Computed properties of NiRhCo8 (P3m1)

This crystal was built from RuRhCo8 (P3m1; itself made from Co by substitution) by replacing Ru by Ni.

How was it computed?
Structure relaxed by PBE in the program VASP. Relaxed separately: the machine-learned potential SevenNet-0.

Computing times, on virtual CPUs of a shared server
Method | k-points | One run
PBE (VASP) | 13×13×2 | 4.1 min on 8 CPUs
SevenNet-0 | n/a | under 1 s on 1 CPU
One run is the wall time to compute the 10-atom cell from scratch, at fixed geometry with those k-points, plus any analysis of its bands, orbitals and charges, which differs between methods.

The density of states is a broadened average over interpolated bands, and can be 20% or more from the value at the Fermi level itself. The spins were started parallel, and another order may lie lower.

Where are the atoms?
The crystal is trigonal (P3m1). Its primitive cell in JSON:
{"lattice_angstrom": [[1.2685, 0.0, 2.197], [1.2685, 0.0, -2.197], [0.0, 20.2727, 0.0]], "species": ["Co", "Co", "Co", "Co", "Co", "Co", "Co", "Co", "Ni", "Rh"], "fractional": [[0.6667, 0.3333, 0.0441], [0.6667, 0.3333, 0.2572], [0.0, 0.0, 0.3547], [0.6667, 0.3333, 0.4534], [0.0, 0.0, 0.5515], [0.6667, 0.3333, 0.6496], [0.0, 0.0, 0.7484], [0.6667, 0.3333, 0.8457], [0.0, 0.0, 0.9452], [0.0, 0.0, 0.1502]]}

What is known of its stability?
At 0 K, SevenNet-0 finds no imaginary vibration at the zone centre. In PBE it is unstable against its elements.

What does the calculation predict?
Property | Method and value
Formation energy (eV/atom) | PBE gives 0.032, SevenNet-0 gives 0.022
Spin moment per atom (μB) | PBE gives 1.44
Volume per atom (Å³) | PBE gives 11.30, SevenNet-0 gives 11.27
Bulk modulus (GPa) | SevenNet-0 gives 204
Density of states at E_F (states/eV per atom) | PBE gives 1.00

It has no band gap in PBE, and the states at the Fermi level are mainly Co d.